Relaxed structures: RuCuAl3

One point defect at a time was put into RuCuAl3: Cu vacancy; Ru-on-Cu antisite; Al-on-Ru antisite. The perfect cell has 25 atoms. Its lattice was held, and the atoms relaxed.

A neutral Cu vacancy in RuCuAl3 (I4mm), 25-atom cell, relaxed in r2SCAN (VASP):
{"group": "I4", "cell": {"a": 6.983, "c": 13.868}, "sites": [["Al", "2a", 0, 0, 0.0057], ["Al", "2a", 0, 0, 0.1983], ["Al", "2a", 0, 0, 0.387], ["Al", "8c", 0.0964, 0.3054, 0.8955], ["Al", "8c", 0.0992, 0.2919, 0.702], ["Al", "8c", 0.0995, 0.2785, 0.5071], ["Cu", "8c", 0.097, 0.3114, 0.0947], ["Ru", "2a", 0, 0, 0.8098], ["Ru", "8c", 0.101, 0.3006, 0.3015]]}

A neutral Cu vacancy in RuCuAl3 (I4mm), 25-atom cell, relaxed in PBEsol (VASP):
{"group": "I4", "cell": {"a": 6.994, "c": 13.814}, "sites": [["Al", "2a", 0, 0, 0.0057], ["Al", "2a", 0, 0, 0.198], ["Al", "2a", 0, 0, 0.3867], ["Al", "8c", 0.0963, 0.3056, 0.8955], ["Al", "8c", 0.0992, 0.2914, 0.7018], ["Al", "8c", 0.0995, 0.2779, 0.5072], ["Cu", "8c", 0.0964, 0.3117, 0.095], ["Ru", "2a", 0, 0, 0.8101], ["Ru", "8c", 0.1012, 0.3007, 0.3013]]}

A neutral Ru-on-Cu antisite in RuCuAl3 (I4mm), 25-atom cell, relaxed in r2SCAN (VASP):
{"group": "I4", "cell": {"a": 6.983, "c": 13.868}, "sites": [["Al", "2a", 0, 0, 0.0059], ["Al", "2a", 0, 0, 0.2027], ["Al", "2a", 0, 0, 0.3965], ["Al", "8c", 0.0989, 0.2952, 0.7018], ["Al", "8c", 0.0992, 0.3009, 0.504], ["Al", "8c", 0.0995, 0.2995, 0.8933], ["Cu", "8c", 0.1046, 0.3025, 0.0959], ["Ru", "2a", 0, 0, 0.593], ["Ru", "2a", 0, 0, 0.8079], ["Ru", "8c", 0.0983, 0.3007, 0.3035]]}

A neutral Ru-on-Cu antisite in RuCuAl3 (I4mm), 25-atom cell, relaxed in PBEsol (VASP):
{"group": "I4", "cell": {"a": 6.994, "c": 13.814}, "sites": [["Al", "2a", 0, 0, 0.0061], ["Al", "2a", 0, 0, 0.2025], ["Al", "2a", 0, 0, 0.3962], ["Al", "8c", 0.0993, 0.2952, 0.7017], ["Al", "8c", 0.0995, 0.3002, 0.504], ["Al", "8c", 0.0995, 0.2994, 0.8932], ["Cu", "8c", 0.1044, 0.3035, 0.0962], ["Ru", "2a", 0, 0, 0.5935], ["Ru", "2a", 0, 0, 0.8078], ["Ru", "8c", 0.0981, 0.3008, 0.3034]]}

A neutral Al-on-Ru antisite in RuCuAl3 (I4mm), 25-atom cell, relaxed in r2SCAN (VASP):
{"group": "I4", "cell": {"a": 6.983, "c": 13.868}, "sites": [["Al", "2a", 0, 0, 0.0021], ["Al", "2a", 0, 0, 0.1936], ["Al", "2a", 0, 0, 0.5924], ["Al", "2a", 0, 0, 0.811], ["Al", "8c", 0.1008, 0.3036, 0.6964], ["Al", "8c", 0.1031, 0.2977, 0.3053], ["Al", "8c", 0.108, 0.3161, 0.4988], ["Cu", "2a", 0, 0, 0.3982], ["Cu", "8c", 0.1055, 0.3045, 0.8956], ["Ru", "8c", 0.1056, 0.3027, 0.1046]]}

A neutral Al-on-Ru antisite in RuCuAl3 (I4mm), 25-atom cell, relaxed in PBEsol (VASP):
{"group": "I4", "cell": {"a": 6.994, "c": 13.814}, "sites": [["Al", "2a", 0, 0, 0.0022], ["Al", "2a", 0, 0, 0.1935], ["Al", "2a", 0, 0, 0.5917], ["Al", "2a", 0, 0, 0.8115], ["Al", "8c", 0.101, 0.3039, 0.6962], ["Al", "8c", 0.1033, 0.2978, 0.3054], ["Al", "8c", 0.1086, 0.3169, 0.4988], ["Cu", "2a", 0, 0, 0.3978], ["Cu", "8c", 0.1064, 0.3051, 0.896], ["Ru", "8c", 0.1055, 0.3026, 0.1046]]}
